Relaxed structures: CoFe

In CoFe, one Co atom in 16 (site 3 of 4) was replaced by Al, Mn or Cu. All runs used one cell of 32 atoms, in which the atoms and the lattice relaxed.

Al substituting for Co (site 3 of 4) in CoFe (P4mm), 1 in 16, spin-polarized, relaxed in PBEsol:
{"group": "I4mm", "cell": {"a": 5.604, "c": 22.46}, "sites": [["Al", "2a", 0, 0, 0.5627], ["Co", "2a", 0, 0, 0.0629], ["Co", "2a", 0, 0, 0.1887], ["Co", "2a", 0, 0, 0.4402], ["Co", "2a", 0, 0, 0.6873], ["Co", "2a", 0, 0, 0.939], ["Co", "4b", 0, 0.5, 0.0633], ["Co", "4b", 0, 0.5, 0.1886], ["Co", "4b", 0, 0.5, 0.4393], ["Co", "8c", 0.2491, 0.2491, 0.375], ["Fe", "2a", 0, 0, 0.3143], ["Fe", "2a", 0, 0, 0.8149], ["Fe", "4b", 0, 0.5, 0.3148], ["Fe", "8c", 0.2455, 0.2455, 0.1265], ["Fe", "8c", 0.246, 0.246, 0.9986], ["Fe", "8c", 0.2495, 0.2495, 0.7505]]}

Mn substituting for Co (site 3 of 4) in CoFe (P4mm), 1 in 16, spin-polarized, relaxed in PBEsol:
{"group": "I4mm", "cell": {"a": 5.592, "c": 22.491}, "sites": [["Co", "2a", 0, 0, 0.0631], ["Co", "2a", 0, 0, 0.1881], ["Co", "2a", 0, 0, 0.4398], ["Co", "2a", 0, 0, 0.688], ["Co", "2a", 0, 0, 0.9396], ["Co", "4b", 0, 0.5, 0.0632], ["Co", "4b", 0, 0.5, 0.188], ["Co", "4b", 0, 0.5, 0.4396], ["Co", "8c", 0.2498, 0.2498, 0.3751], ["Fe", "2a", 0, 0, 0.3147], ["Fe", "2a", 0, 0, 0.8149], ["Fe", "4b", 0, 0.5, 0.3147], ["Fe", "8c", 0.2495, 0.2495, 0.1254], ["Fe", "8c", 0.2498, 0.2498, 0.9999], ["Fe", "8c", 0.25, 0.25, 0.2502], ["Mn", "2a", 0, 0, 0.5634]]}

Cu substituting for Co (site 3 of 4) in CoFe (P4mm), 1 in 16, spin-polarized, relaxed in PBEsol:
{"group": "I4mm", "cell": {"a": 5.595, "c": 22.486}, "sites": [["Co", "2a", 0, 0, 0.0633], ["Co", "2a", 0, 0, 0.1881], ["Co", "2a", 0, 0, 0.44], ["Co", "2a", 0, 0, 0.6876], ["Co", "2a", 0, 0, 0.9396], ["Co", "4b", 0, 0.5, 0.0633], ["Co", "4b", 0, 0.5, 0.1883], ["Co", "4b", 0, 0.5, 0.4398], ["Co", "8c", 0.2499, 0.2499, 0.875], ["Cu", "2a", 0, 0, 0.5624], ["Fe", "2a", 0, 0, 0.3148], ["Fe", "2a", 0, 0, 0.8148], ["Fe", "4b", 0, 0.5, 0.3149], ["Fe", "8c", 0.2483, 0.2483, 0.9993], ["Fe", "8c", 0.2488, 0.2488, 0.1257], ["Fe", "8c", 0.2498, 0.2498, 0.7504]]}
